Computed properties of TiIr2In (Fm-3m)

This crystal was modelled from TiNi2In (Fm-3m) by replacing Ni by Ir.

Structure relaxed by r2SCAN in the program VASP. Also run on that structure: RPA@r2SCAN (VASP). Relaxed separately: PBEsol (VASP) and GAM (VASP).

Computing times, on virtual CPUs of a shared Intel Xeon server
Method | k-points | One run
r2SCAN (VASP) | 11×11×11 | 3.2 min on 1 CPU
PBEsol (VASP) | 11×11×11 | 31 s on 1 CPU
GAM (VASP) | 11×11×11 | 47 s on 1 CPU
r2SCAN+rVV10 (VASP) | 11×11×11 | 4.7 min on 1 CPU
RPA@r2SCAN (VASP) | n/a | 48 min on 16 CPUs
One run is the wall time to compute the 4-atom cell from scratch, at fixed geometry with those k-points, plus any analysis of its bands, orbitals and charges, which differs between methods. The RPA's time for a cell covers about twenty starts of its program, on the primitive cell and several k-meshes, which count as one run.

A machine-learned potential finds that this structure, once disturbed, distorts and gains at least 93 meV per atom. The RPA's numerical error is about 5 meV per atom in a crystal with a clear gap and 15 in one without, or at times three times that, so it doesn't resolve smaller differences. The Fermi velocity is from interpolated bands, which at times puts it 10 to 20% too low. GAM is a nonseparable gradient functional of the Minnesota family, made for molecules, including those with transition metals. The density of states is a broadened average over interpolated bands, and can be 20% or more from the value at the Fermi level itself.

Formation energy (eV/atom): r2SCAN gives −0.569, PBEsol gives −0.456, RPA@r2SCAN gives −0.544, GAM gives −0.439
Volume per atom (Å³): r2SCAN gives 15.90, PBEsol gives 15.62, GAM gives 16.14
Density of states at E_F (states/eV per atom): r2SCAN gives 1.16, PBEsol gives 1.26, GAM gives 1.24
Highest phonon at Γ (cm⁻¹): r2SCAN gives 209, PBEsol gives 206, GAM gives 223
Mean Fermi velocity (10⁵ m/s): r2SCAN gives 2.1, PBEsol gives 2.0, GAM gives 2.0

It has no band gap in r2SCAN, and the states at the Fermi level are mainly Ir d and Ti d. The hybrid HSE06 in the program VASP has no result, as it failed a test of convergence.

At 0 K, r2SCAN finds no imaginary vibration at the zone centre, though PBEsol finds it unstable against strain.

The crystal is cubic, Fm-3m (No. 225), with a = 6.336 Å. Its sites are Ti 4a (0, 0, 0); Ir 8c (1/4, 1/4, 1/4); In 4b (0, 0, 1/2).